Relaxed structures: Pt2Sn3

The amount of Al in Pt2Sn3 was varied, by putting it in place of one Sn atom (10-fold site) in cells of 40 and 10 atoms. In each cell the atoms and the lattice relaxed.

Al substituting for Sn (10-fold site) in Pt2Sn3 (P63/mmc), 4.17% Al, relaxed in r2SCAN:
{"group": "P3m1", "cell": {"a": 8.7, "c": 13.044}, "sites": [["Al", "1a", 0, 0, 0.5685], ["Pt", "1a", 0, 0, 0.1429], ["Pt", "1a", 0, 0, 0.359], ["Pt", "1c", "2/3", "1/3", 0.6438], ["Pt", "1c", "2/3", "1/3", 0.8558], ["Pt", "3d", 0.0023, 0.5011, 0.3584], ["Pt", "3d", 0.1587, 0.3173, 0.6402], ["Pt", "3d", 0.1671, 0.3343, 0.8558], ["Pt", "3d", 0.5, 0.0001, 0.1438], ["Sn", "1a", 0, 0, 0.9285], ["Sn", "1b", "1/3", "2/3", 0.2534], ["Sn", "1b", "1/3", "2/3", 0.7516], ["Sn", "1c", "2/3", "1/3", 0.0711], ["Sn", "1c", "2/3", "1/3", 0.43], ["Sn", "3d", 0.0016, 0.5008, 0.5723], ["Sn", "3d", 0.1636, 0.3273, 0.4321], ["Sn", "3d", 0.167, 0.3339, 0.0708], ["Sn", "3d", 0.3279, 0.164, 0.7458], ["Sn", "3d", 0.333, 0.1665, 0.2512], ["Sn", "3d", 0.5005, 0.001, 0.9282]]}

Al substituting for Sn (10-fold site) in Pt2Sn3 (P63/mmc), 4.17% Al, relaxed in PBEsol:
{"group": "P3m1", "cell": {"a": 8.671, "c": 12.985}, "sites": [["Al", "1a", 0, 0, 0.5686], ["Pt", "1a", 0, 0, 0.1435], ["Pt", "1a", 0, 0, 0.3581], ["Pt", "1c", "2/3", "1/3", 0.6445], ["Pt", "1c", "2/3", "1/3", 0.8554], ["Pt", "3d", 0.0024, 0.5012, 0.3578], ["Pt", "3d", 0.1586, 0.3172, 0.6408], ["Pt", "3d", 0.1672, 0.3345, 0.8552], ["Pt", "3d", 0.5001, 0.0002, 0.1443], ["Sn", "1a", 0, 0, 0.9281], ["Sn", "1b", "1/3", "2/3", 0.2531], ["Sn", "1b", "1/3", "2/3", 0.7507], ["Sn", "1c", "2/3", "1/3", 0.0712], ["Sn", "1c", "2/3", "1/3", 0.4298], ["Sn", "3d", 0.0016, 0.5008, 0.5726], ["Sn", "3d", 0.1637, 0.3274, 0.4318], ["Sn", "3d", 0.1669, 0.3339, 0.071], ["Sn", "3d", 0.3286, 0.1643, 0.7464], ["Sn", "3d", 0.3331, 0.1666, 0.2512], ["Sn", "3d", 0.5004, 0.0008, 0.9281]]}

Al substituting for Sn (10-fold site) in Pt2Sn3 (P63/mmc), 4.17% Al, relaxed in HSE06:
{"group": "P3m1", "cell": {"a": 8.674, "c": 13.017}, "sites": [["Al", "1a", 0, 0, 0.5691], ["Pt", "1a", 0, 0, 0.1428], ["Pt", "1a", 0, 0, 0.3583], ["Pt", "1c", "2/3", "1/3", 0.6438], ["Pt", "1c", "2/3", "1/3", 0.8557], ["Pt", "3d", 0.0023, 0.5011, 0.3582], ["Pt", "3d", 0.1593, 0.3186, 0.6405], ["Pt", "3d", 0.1671, 0.3343, 0.8557], ["Pt", "3d", 0.5, 0, 0.1438], ["Sn", "1a", 0, 0, 0.9285], ["Sn", "1b", "1/3", "2/3", 0.2534], ["Sn", "1b", "1/3", "2/3", 0.7515], ["Sn", "1c", "2/3", "1/3", 0.071], ["Sn", "1c", "2/3", "1/3", 0.43], ["Sn", "3d", 0.0015, 0.5008, 0.5719], ["Sn", "3d", 0.1635, 0.3271, 0.4322], ["Sn", "3d", 0.167, 0.334, 0.0706], ["Sn", "3d", 0.3284, 0.1642, 0.746], ["Sn", "3d", 0.3329, 0.1664, 0.2512], ["Sn", "3d", 0.5005, 0.001, 0.9284]]}

Al substituting for Sn (10-fold site) in Pt2Sn3 (P63/mmc), 16.7% Al, relaxed in r2SCAN:
10
Lattice="4.2868 0 0 -2.1434 3.7125 0 0 0 13.0471" pbc="T T T"
Sn 2.143 1.237 0.912
Pt 0 2.475 1.909
Sn 0 0 3.335
Pt 0 2.475 4.744
Sn 2.143 1.237 5.721
Al 0 2.475 7.439
Pt 2.143 1.237 8.335
Sn 0 0 9.619
Pt 2.143 1.237 11.129
Sn 0 2.475 12.093

Al substituting for Sn (10-fold site) in Pt2Sn3 (P63/mmc), 16.7% Al, relaxed in PBEsol:
10
Lattice="4.2733 0 0 -2.1367 3.7008 0 0 0 12.9802" pbc="T T T"
Sn 2.137 1.234 0.908
Pt 0 2.467 1.902
Sn 0 0 3.316
Pt 0 2.467 4.707
Sn 2.137 1.234 5.684
Al 0 2.467 7.407
Pt 2.137 1.234 8.297
Sn 0 0 9.584
Pt 2.137 1.234 11.066
Sn 0 2.467 12.03

Al substituting for Sn (10-fold site) in Pt2Sn3 (P63/mmc), 16.7% Al, relaxed in HSE06:
10
Lattice="4.2744 0 0 -2.1372 3.7017 0 0 0 13.029" pbc="T T T"
Sn 2.137 1.234 0.906
Pt 0 2.468 1.903
Sn 0 0 3.328
Pt 0 2.468 4.725
Sn 2.137 1.234 5.714
Al 0 2.468 7.428
Pt 2.137 1.234 8.327
Sn 0 0 9.624
Pt 2.137 1.234 11.112
Sn 0 2.468 12.08
